Relaxed structures: ZrTiMoCu

In ZrTiMoCu, one Ti atom in 8 was replaced by Mn or Ta. All runs used one cell of 32 atoms, in which the atoms and the lattice relaxed.

ZrTiMoCu (F-43m), relaxed in PBEsol (our DFT code):
{"group": "F-43m", "cell": {"a": 6.349}, "sites": [["Cu", "4c", 0.25, 0.25, 0.25], ["Mo", "4d", 0.25, 0.25, 0.75], ["Ti", "4b", 0, 0, 0.5], ["Zr", "4a", 0, 0, 0]]}

ZrTiMoCu (F-43m), relaxed in vdW-DF2 (VASP):
{"group": "F-43m", "cell": {"a": 6.569}, "sites": [["Cu", "4c", 0.25, 0.25, 0.25], ["Mo", "4d", 0.25, 0.25, 0.75], ["Ti", "4b", 0, 0, 0.5], ["Zr", "4a", 0, 0, 0]]}

ZrTiMoCu (F-43m), relaxed in r2SCAN+rVV10 (our DFT code):
{"group": "F-43m", "cell": {"a": 6.384}, "sites": [["Cu", "4c", 0.25, 0.25, 0.25], ["Mo", "4d", 0.25, 0.25, 0.75], ["Ti", "4b", 0, 0, 0.5], ["Zr", "4a", 0, 0, 0]]}

ZrTiMoCu (F-43m), relaxed in HSE06 (our DFT code):
{"group": "F-43m", "cell": {"a": 6.399}, "sites": [["Cu", "4c", 0.25, 0.25, 0.25], ["Mo", "4d", 0.25, 0.25, 0.75], ["Ti", "4b", 0, 0, 0.5], ["Zr", "4a", 0, 0, 0]]}

Mn substituting for Ti in ZrTiMoCu (F-43m), 1 in 8, spin-polarized, relaxed in r2SCAN (our DFT code):
{"group": "F-43m", "cell": {"a": 12.792}, "sites": [["Cu", "16e", 0.1243, 0.1243, 0.8757], ["Cu", "16e", 0.126, 0.126, 0.374], ["Mn", "4d", 0.25, 0.25, 0.75], ["Mo", "16e", 0.1246, 0.1246, 0.6246], ["Mo", "16e", 0.1254, 0.1254, 0.1254], ["Ti", "4c", 0.25, 0.25, 0.25], ["Ti", "24f", 0, 0, 0.2524], ["Zr", "4a", 0, 0, 0], ["Zr", "4b", 0, 0, 0.5], ["Zr", "24g", 0.0016, 0.25, 0.75]]}

Mn substituting for Ti in ZrTiMoCu (F-43m), 1 in 8, spin-polarized, relaxed in PBEsol (our DFT code):
{"group": "F-43m", "cell": {"a": 12.671}, "sites": [["Cu", "16e", 0.1252, 0.1252, 0.3748], ["Cu", "16e", 0.1256, 0.1256, 0.8744], ["Mn", "4d", 0.25, 0.25, 0.75], ["Mo", "16e", 0.1253, 0.1253, 0.1253], ["Mo", "16e", 0.1265, 0.1265, 0.6265], ["Ti", "4c", 0.25, 0.25, 0.25], ["Ti", "24f", 0, 0, 0.2513], ["Zr", "4a", 0, 0, 0], ["Zr", "4b", 0, 0, 0.5], ["Zr", "24g", 0.0008, 0.25, 0.75]]}

Mn substituting for Ti in ZrTiMoCu (F-43m), 1 in 8, spin-polarized, relaxed in vdW-DF2 (VASP):
{"group": "F-43m", "cell": {"a": 13.119}, "sites": [["Cu", "16e", 0.1248, 0.1248, 0.8752], ["Cu", "16e", 0.1254, 0.1254, 0.3746], ["Mn", "4d", 0.25, 0.25, 0.75], ["Mo", "16e", 0.1253, 0.1253, 0.1253], ["Mo", "16e", 0.1262, 0.1262, 0.6262], ["Ti", "4c", 0.25, 0.25, 0.25], ["Ti", "24f", 0, 0, 0.2519], ["Zr", "4a", 0, 0, 0], ["Zr", "4b", 0, 0, 0.5], ["Zr", "24g", 0.0006, 0.25, 0.75]]}

Mn substituting for Ti in ZrTiMoCu (F-43m), 1 in 8, spin-polarized, relaxed in r2SCAN+rVV10 (our DFT code):
{"group": "F-43m", "cell": {"a": 12.751}, "sites": [["Cu", "16e", 0.1245, 0.1245, 0.8755], ["Cu", "16e", 0.126, 0.126, 0.374], ["Mn", "4d", 0.25, 0.25, 0.75], ["Mo", "16e", 0.1247, 0.1247, 0.6247], ["Mo", "16e", 0.1254, 0.1254, 0.1254], ["Ti", "4c", 0.25, 0.25, 0.25], ["Ti", "24f", 0, 0, 0.2523], ["Zr", "4a", 0, 0, 0], ["Zr", "4b", 0, 0, 0.5], ["Zr", "24g", 0.0016, 0.25, 0.75]]}

Mn substituting for Ti in ZrTiMoCu (F-43m), 1 in 8, spin-polarized, relaxed in HSE06 (our DFT code):
{"group": "F-43m", "cell": {"a": 12.794}, "sites": [["Cu", "16e", 0.1237, 0.1237, 0.8763], ["Cu", "16e", 0.1263, 0.1263, 0.3737], ["Mn", "4d", 0.25, 0.25, 0.75], ["Mo", "16e", 0.1238, 0.1238, 0.6238], ["Mo", "16e", 0.1255, 0.1255, 0.1255], ["Ti", "4c", 0.25, 0.25, 0.25], ["Ti", "24f", 0, 0, 0.2531], ["Zr", "4a", 0, 0, 0], ["Zr", "4b", 0, 0, 0.5], ["Zr", "24g", 0.0012, 0.25, 0.75]]}

Ta substituting for Ti in ZrTiMoCu (F-43m), 1 in 8, relaxed in r2SCAN (our DFT code):
{"group": "F-43m", "cell": {"a": 12.825}, "sites": [["Cu", "16e", 0.1244, 0.1244, 0.3756], ["Cu", "16e", 0.1246, 0.1246, 0.8754], ["Mo", "16e", 0.1249, 0.1249, 0.1249], ["Mo", "16e", 0.1255, 0.1255, 0.6255], ["Ta", "4d", 0.25, 0.25, 0.75], ["Ti", "4c", 0.25, 0.25, 0.25], ["Ti", "24f", 0, 0, 0.2491], ["Zr", "4a", 0, 0, 0], ["Zr", "4b", 0, 0, 0.5], ["Zr", "24g", 0.0008, 0.25, 0.25]]}

Ta substituting for Ti in ZrTiMoCu (F-43m), 1 in 8, relaxed in PBEsol (our DFT code):
{"group": "F-43m", "cell": {"a": 12.717}, "sites": [["Cu", "16e", 0.1244, 0.1244, 0.3756], ["Cu", "16e", 0.1245, 0.1245, 0.8755], ["Mo", "16e", 0.1249, 0.1249, 0.1249], ["Mo", "16e", 0.1254, 0.1254, 0.6254], ["Ta", "4d", 0.25, 0.25, 0.75], ["Ti", "4c", 0.25, 0.25, 0.25], ["Ti", "24f", 0, 0, 0.2492], ["Zr", "4a", 0, 0, 0], ["Zr", "4b", 0, 0, 0.5], ["Zr", "24g", 0.0008, 0.25, 0.25]]}

Ta substituting for Ti in ZrTiMoCu (F-43m), 1 in 8, relaxed in vdW-DF2 (VASP):
{"group": "F-43m", "cell": {"a": 13.157}, "sites": [["Cu", "16e", 0.1241, 0.1241, 0.8759], ["Cu", "16e", 0.1244, 0.1244, 0.3756], ["Mo", "16e", 0.1249, 0.1249, 0.1249], ["Mo", "16e", 0.1254, 0.1254, 0.6254], ["Ta", "4d", 0.25, 0.25, 0.75], ["Ti", "4c", 0.25, 0.25, 0.25], ["Ti", "24f", 0, 0, 0.2493], ["Zr", "4a", 0, 0, 0], ["Zr", "4b", 0, 0, 0.5], ["Zr", "24g", 0.0006, 0.25, 0.25]]}

Ta substituting for Ti in ZrTiMoCu (F-43m), 1 in 8, relaxed in r2SCAN+rVV10 (our DFT code):
{"group": "F-43m", "cell": {"a": 12.785}, "sites": [["Cu", "16e", 0.1244, 0.1244, 0.3756], ["Cu", "16e", 0.1246, 0.1246, 0.8754], ["Mo", "16e", 0.1249, 0.1249, 0.1249], ["Mo", "16e", 0.1255, 0.1255, 0.6255], ["Ta", "4d", 0.25, 0.25, 0.75], ["Ti", "4c", 0.25, 0.25, 0.25], ["Ti", "24f", 0, 0, 0.2491], ["Zr", "4a", 0, 0, 0], ["Zr", "4b", 0, 0, 0.5], ["Zr", "24g", 0.0008, 0.25, 0.25]]}

Ta substituting for Ti in ZrTiMoCu (F-43m), 1 in 8, relaxed in HSE06 (our DFT code):
{"group": "F-43m", "cell": {"a": 12.818}, "sites": [["Cu", "16e", 0.1243, 0.1243, 0.3757], ["Cu", "16e", 0.1244, 0.1244, 0.8756], ["Mo", "16e", 0.1249, 0.1249, 0.1249], ["Mo", "16e", 0.1256, 0.1256, 0.6256], ["Ta", "4d", 0.25, 0.25, 0.75], ["Ti", "4c", 0.25, 0.25, 0.25], ["Ti", "24f", 0, 0, 0.249], ["Zr", "4a", 0, 0, 0], ["Zr", "4b", 0, 0, 0.5], ["Zr", "24g", 0.0008, 0.25, 0.25]]}
